Computed properties of YLuPBi (R3m)

YLuPBi was modelled from YLuAsBi (R3m; itself made from YAs by substitution) by replacing As by P.

GPAW relaxed the cell in PBE, with GPAW's PBE PAW data sets, plane waves to 550 eV, Gaussian smearing of 0.1 eV. That geometry also served for r2SCAN (VASP). A copy was also relaxed with the machine-learned potential MACE-MPA-0.

Computing times, on virtual CPUs of a shared server
Method | k-points | One run
PBE (GPAW) | 10×10×10 | 4.2 min on 8 CPUs
r2SCAN (VASP) | 10×10×10 | not given
MACE-MPA-0 | n/a | under 1 s on 1 CPU
One run is the wall time to compute the 4-atom cell from scratch, at fixed geometry with those k-points, plus any analysis of its bands, orbitals and charges, which differs between methods.

The density of states is a broadened average over interpolated bands, and can be 20% or more from the value at the Fermi level itself. The formation energy's elemental references include orthorhombic P. The Fermi velocity is from interpolated bands, which at times puts it 10 to 20% too low.

Property | PBE | MACE-MPA-0 | r2SCAN
Formation energy (eV/atom) | −1.183 | −1.184 | n/a
Volume per atom (Å³) | 25.98 | 25.90 | n/a
Bulk modulus (GPa) | n/a | 67 | n/a
Density of states at E_F (states/eV per atom) | 0.27 | n/a | 0.21
Mean Fermi velocity (10⁵ m/s) | 5.8 | n/a | 6.2

It has no band gap in PBE, and the states at the Fermi level are mainly Bi p, Y d and Lu d.

At 0 K, MACE-MPA-0 finds no imaginary vibration in a supercell of 16 atoms.

The crystal is trigonal (R3m). Its primitive cell in extended XYZ format, in Å:
4
Lattice="-2.0637 3.5744 0 2.0637 3.5744 0 -2.0637 -1.1915 -7.0426" pbc="T T T"
P 0 2.383 -1.721
Y 0 4.766 -3.286
Lu -2.064 3.574 -0.24
Bi -2.064 3.574 -5.317